Relaxed structures: SiP

Biaxial strain was applied to SiP in the (0001) plane. Positive strain is tensile. The atoms and the rest of the lattice relaxed, so that the only stress is the imposed one.

SiP (P-3m1), relaxed in LDA (ABINIT):
{"group": "P-3m1", "cell": {"a": 3.499, "c": 7.308}, "sites": [["P", "2d", "1/3", "2/3", 0.2946], ["Si", "2c", 0, 0, 0.1585]]}

SiP (P-3m1), relaxed in optB88-vdW (SIESTA):
{"group": "P-3m1", "cell": {"a": 3.584, "c": 7.605}, "sites": [["P", "2d", "1/3", "2/3", 0.2897], ["Si", "2c", 0, 0, 0.1557]]}

SiP (P-3m1), -2% biaxial strain in the (0001) plane, relaxed in r2SCAN+D3(BJ) (VASP):
{"group": "P-3m1", "cell": {"a": 3.45, "c": 7.733}, "sites": [["P", "2d", "1/3", "2/3", 0.2813], ["Si", "2c", 0, 0, 0.1506]]}

SiP (P-3m1), -2% biaxial strain in the (0001) plane, relaxed in rev-vdW-DF2 (Quantum ESPRESSO):
{"group": "P-3m1", "cell": {"a": 3.478, "c": 7.69}, "sites": [["P", "2d", "1/3", "2/3", 0.2879], ["Si", "2c", 0, 0, 0.1527]]}

SiP (P-3m1), -2% biaxial strain in the (0001) plane, relaxed in LDA (ABINIT):
{"group": "P-3m1", "cell": {"a": 3.43, "c": 7.614}, "sites": [["P", "2d", "1/3", "2/3", 0.2872], ["Si", "2c", 0, 0, 0.1523]]}

SiP (P-3m1), -2% biaxial strain in the (0001) plane, relaxed in r2SCAN+rVV10 (VASP):
{"group": "P-3m1", "cell": {"a": 3.457, "c": 7.791}, "sites": [["P", "2d", "1/3", "2/3", 0.2799], ["Si", "2c", 0, 0, 0.1499]]}

SiP (P-3m1), -2% biaxial strain in the (0001) plane, relaxed in optB88-vdW (SIESTA):
{"group": "P-3m1", "cell": {"a": 3.513, "c": 7.738}, "sites": [["P", "2d", "1/3", "2/3", 0.2884], ["Si", "2c", 0, 0, 0.1531]]}

SiP (P-3m1), -1% biaxial strain in the (0001) plane, relaxed in LDA (ABINIT):
{"group": "P-3m1", "cell": {"a": 3.465, "c": 7.48}, "sites": [["P", "2d", "1/3", "2/3", 0.2902], ["Si", "2c", 0, 0, 0.155]]}

SiP (P-3m1), -1% biaxial strain in the (0001) plane, relaxed in r2SCAN+rVV10 (VASP):
{"group": "P-3m1", "cell": {"a": 3.492, "c": 7.737}, "sites": [["P", "2d", "1/3", "2/3", 0.2798], ["Si", "2c", 0, 0, 0.1508]]}

SiP (P-3m1), -1% biaxial strain in the (0001) plane, relaxed in optB88-vdW (SIESTA):
{"group": "P-3m1", "cell": {"a": 3.549, "c": 7.672}, "sites": [["P", "2d", "1/3", "2/3", 0.289], ["Si", "2c", 0, 0, 0.1544]]}

SiP (P-3m1), +1% biaxial strain in the (0001) plane, relaxed in LDA (ABINIT):
{"group": "P-3m1", "cell": {"a": 3.535, "c": 7.177}, "sites": [["P", "2d", "1/3", "2/3", 0.298], ["Si", "2c", 0, 0, 0.1614]]}

SiP (P-3m1), +1% biaxial strain in the (0001) plane, relaxed in r2SCAN+rVV10 (VASP):
{"group": "P-3m1", "cell": {"a": 3.562, "c": 7.596}, "sites": [["P", "2d", "1/3", "2/3", 0.2807], ["Si", "2c", 0, 0, 0.1534]]}

SiP (P-3m1), +1% biaxial strain in the (0001) plane, relaxed in optB88-vdW (SIESTA):
{"group": "P-3m1", "cell": {"a": 3.62, "c": 7.518}, "sites": [["P", "2d", "1/3", "2/3", 0.2911], ["Si", "2c", 0, 0, 0.1574]]}

SiP (P-3m1), +2% biaxial strain in the (0001) plane, relaxed in r2SCAN+D3(BJ) (VASP):
{"group": "P-3m1", "cell": {"a": 3.59, "c": 7.467}, "sites": [["P", "2d", "1/3", "2/3", 0.2827], ["Si", "2c", 0, 0, 0.1556]]}

SiP (P-3m1), +2% biaxial strain in the (0001) plane, relaxed in rev-vdW-DF2 (Quantum ESPRESSO):
{"group": "P-3m1", "cell": {"a": 3.62, "c": 7.311}, "sites": [["P", "2d", "1/3", "2/3", 0.2944], ["Si", "2c", 0, 0, 0.1604]]}

SiP (P-3m1), +2% biaxial strain in the (0001) plane, relaxed in LDA (ABINIT):
{"group": "P-3m1", "cell": {"a": 3.57, "c": 6.941}, "sites": [["P", "2d", "1/3", "2/3", 0.3055], ["Si", "2c", 0, 0, 0.1669]]}

SiP (P-3m1), +2% biaxial strain in the (0001) plane, relaxed in r2SCAN+rVV10 (VASP):
{"group": "P-3m1", "cell": {"a": 3.598, "c": 7.515}, "sites": [["P", "2d", "1/3", "2/3", 0.2816], ["Si", "2c", 0, 0, 0.1549]]}

SiP (P-3m1), +2% biaxial strain in the (0001) plane, relaxed in optB88-vdW (SIESTA):
{"group": "P-3m1", "cell": {"a": 3.656, "c": 7.436}, "sites": [["P", "2d", "1/3", "2/3", 0.2924], ["Si", "2c", 0, 0, 0.1591]]}

SiP (P-3m1), +2% biaxial strain in the (0001) plane, other dimensions held, relaxed in r2SCAN+D3(BJ) (VASP):
{"group": "P-3m1", "cell": {"a": 3.59, "c": 7.611}, "sites": [["P", "2d", "1/3", "2/3", 0.278], ["Si", "2c", 0, 0, 0.1529]]}

SiP (P-3m1), +2% biaxial strain in the (0001) plane, other dimensions held, relaxed in rev-vdW-DF2 (Quantum ESPRESSO):
{"group": "P-3m1", "cell": {"a": 3.62, "c": 7.534}, "sites": [["P", "2d", "1/3", "2/3", 0.2865], ["Si", "2c", 0, 0, 0.1559]]}

SiP (P-3m1), +2% biaxial strain in the (0001) plane, other dimensions held, relaxed in LDA (ABINIT):
{"group": "P-3m1", "cell": {"a": 3.57, "c": 7.303}, "sites": [["P", "2d", "1/3", "2/3", 0.2912], ["Si", "2c", 0, 0, 0.1587]]}

SiP (P-3m1), +2% biaxial strain in the (0001) plane, other dimensions held, relaxed in r2SCAN+rVV10 (VASP):
{"group": "P-3m1", "cell": {"a": 3.598, "c": 7.67}, "sites": [["P", "2d", "1/3", "2/3", 0.2766], ["Si", "2c", 0, 0, 0.152]]}

SiP (P-3m1), +2% biaxial strain in the (0001) plane, other dimensions held, relaxed in optB88-vdW (SIESTA):
{"group": "P-3m1", "cell": {"a": 3.656, "c": 7.603}, "sites": [["P", "2d", "1/3", "2/3", 0.2869], ["Si", "2c", 0, 0, 0.1559]]}
